Relaxed structures: InGaPAs

Films of InGaPAs were cut with (010) or (100) faces. Each has the bulk's composition, and bare surfaces. Indices refer to the conventional cell of the ordered crystal (Pmm2). On the tetragonal axes of the simpler crystal in which P and As aren't told apart, (010) is of the type {100} and (100) is of the type {100}. The in-plane lattice was held at the bulk's, and all atoms relaxed.

The (010) surface of InGaPAs (Pmm2), 10.2 Å film, relaxed in HSE06:
20
Lattice="11.6439 0 0 0 4.078 0 0 0 21.1409" pbc="T T F"
As 7.27 2.039 6.071
P 1.582 2.039 6.459
In 5.914 0 6.873
Ga 0.486 0 6.99
In 8.646 2.039 8.344
P 4.025 0 8.541
As 10.274 0 8.539
Ga 2.722 2.039 8.546
Ga 0.055 0 10.57
In 5.569 0 10.57
P 1.402 2.039 10.57
As 7.197 2.039 10.57
P 4.025 0 12.6
As 10.274 0 12.602
Ga 2.722 2.039 12.595
In 8.646 2.039 12.796
Ga 0.486 0 14.151
In 5.914 0 14.268
P 1.582 2.039 14.682
As 7.27 2.039 15.07

The (010) surface of InGaPAs (Pmm2), 10.2 Å film, relaxed in PBEsol:
20
Lattice="11.5968 0 0 0 4.0562 0 0 0 21.1409" pbc="T T F"
As 7.245 2.028 6.077
P 1.594 2.028 6.465
In 5.895 0 6.91
Ga 0.501 0 7.015
In 8.602 2.028 8.35
As 10.233 0 8.545
P 3.994 0 8.551
Ga 2.699 2.028 8.56
Ga 0.052 0 10.57
In 5.539 0 10.57
P 1.388 2.028 10.57
As 7.168 2.028 10.57
P 3.994 0 12.589
As 10.233 0 12.596
Ga 2.699 2.028 12.581
In 8.602 2.028 12.791
Ga 0.501 0 14.126
In 5.895 0 14.231
P 1.594 2.028 14.676
As 7.245 2.028 15.064

The (010) surface of InGaPAs (Pmm2), 10.2 Å film, relaxed in r2SCAN:
20
Lattice="11.6489 0 0 0 4.0664 0 0 0 21.1409" pbc="T T F"
As 7.278 2.033 6.071
P 1.581 2.033 6.465
In 5.916 0 6.874
Ga 0.488 0 6.997
In 8.65 2.033 8.346
P 4.02 0 8.54
As 10.286 0 8.542
Ga 2.718 2.033 8.549
Ga 0.058 0 10.57
In 5.566 0 10.57
P 1.403 2.033 10.57
As 7.199 2.033 10.57
P 4.02 0 12.601
As 10.286 0 12.599
Ga 2.718 2.033 12.592
In 8.65 2.033 12.794
Ga 0.488 0 14.144
In 5.916 0 14.266
P 1.581 2.033 14.676
As 7.278 2.033 15.07

The (100) surface of InGaPAs (Pmm2), 10.1 Å film, relaxed in HSE06:
20
Lattice="4.0798 0 0 0 11.6439 0 0 0 21.1092" pbc="T T F"
As 0 7.119 6.056
P 0 1.489 6.456
In 2.04 8.505 6.802
Ga 2.04 2.555 7.045
In 0 5.811 8.372
Ga 0 0.283 8.505
As 2.04 10.518 8.457
P 2.04 4.294 8.593
P 0 1.571 10.555
Ga 2.04 2.925 10.555
As 0 7.31 10.555
In 2.04 8.932 10.555
P 2.04 4.294 12.517
Ga 0 0.283 12.605
In 0 5.811 12.737
As 2.04 10.518 12.653
Ga 2.04 2.555 14.064
In 2.04 8.505 14.307
P 0 1.489 14.653
As 0 7.119 15.053

The (100) surface of InGaPAs (Pmm2), 10.1 Å film, relaxed in PBEsol:
20
Lattice="4.0686 0 0 0 11.5968 0 0 0 21.1092" pbc="T T F"
As 0 7.081 6.069
P 0 1.471 6.463
In 2.034 8.458 6.844
Ga 2.034 2.531 7.072
In 0 5.79 8.383
Ga 0 0.296 8.519
As 2.034 10.491 8.464
P 2.034 4.278 8.602
P 0 1.574 10.555
Ga 2.034 2.915 10.555
As 0 7.284 10.555
In 2.034 8.905 10.555
P 2.034 4.278 12.507
Ga 0 0.296 12.59
As 2.034 10.491 12.645
In 0 5.79 12.727
Ga 2.034 2.531 14.038
In 2.034 8.458 14.265
P 0 1.471 14.646
As 0 7.081 15.04

The (100) surface of InGaPAs (Pmm2), 10.1 Å film, relaxed in r2SCAN:
20
Lattice="4.0801 0 0 0 11.6489 0 0 0 21.1092" pbc="T T F"
As 0 7.118 6.063
P 0 1.492 6.465
In 2.04 8.506 6.809
Ga 2.04 2.554 7.053
In 0 5.811 8.379
Ga 0 0.286 8.508
As 2.04 10.532 8.455
P 2.04 4.289 8.598
P 0 1.569 10.555
Ga 2.04 2.92 10.555
As 0 7.319 10.555
In 2.04 8.944 10.555
P 2.04 4.289 12.511
Ga 0 0.286 12.601
In 0 5.811 12.731
As 2.04 10.532 12.655
Ga 2.04 2.554 14.056
In 2.04 8.506 14.3
P 0 1.492 14.644
As 0 7.118 15.047
